Relaxed structures: NbMo

Films of NbMo with (110) faces were cut to different thicknesses. Each has the bulk's composition, and bare surfaces. The in-plane lattice was held at the bulk's, and all atoms relaxed.

The (110) surface of NbMo (I41/amd), 4.5 Å film, relaxed in LDA (GPAW):
8
Lattice="5.486 0.0001 0 -1.8318 5.1711 0 0 0 15.2437" pbc="T T F"
Nb 2.705 0.001 6.53
Nb 1.865 2.585 6.53
Mo 5.453 0.033 6.669
Mo -0.883 2.553 6.669
Mo 0.04 3.859 8.575
Mo 2.699 3.898 8.575
Nb 0.927 1.257 8.714
Nb 3.643 1.328 8.714

The (110) surface of NbMo (I41/amd), 6.7 Å film, relaxed in LDA (GPAW):
12
Lattice="5.486 0.0001 0 -1.8318 5.1711 0 0 0 17.4875" pbc="T T F"
Nb 1.827 2.607 6.5
Nb 0.911 5.149 6.5
Mo -0.911 2.607 6.623
Mo 3.65 5.15 6.623
Nb 0.914 1.293 8.744
Nb 3.657 1.293 8.744
Mo -0.002 3.878 8.744
Mo 2.741 3.878 8.744
Mo 1.832 2.607 10.865
Mo 0.907 5.15 10.865
Nb -0.916 2.607 10.988
Nb 3.654 5.149 10.988

The (110) surface of NbMo (I41/amd), 9.0 Å film, relaxed in LDA (GPAW):
16
Lattice="5.486 0.0001 0 -1.8318 5.1711 0 0 0 19.7312" pbc="T T F"
Nb 1.838 2.606 6.525
Nb 0.901 5.151 6.525
Mo -0.9 2.613 6.638
Mo 3.638 5.144 6.638
Nb 0.924 1.283 8.739
Nb 3.646 1.302 8.739
Mo 0.012 3.868 8.728
Mo 2.726 3.889 8.728
Mo 1.813 2.596 11.003
Nb 4.558 2.592 10.992
Nb -1.819 5.164 10.992
Mo 0.926 5.161 11.003
Mo 0.934 1.317 13.093
Mo 3.636 1.269 13.093
Nb 0.013 3.895 13.206
Nb 2.725 3.862 13.206
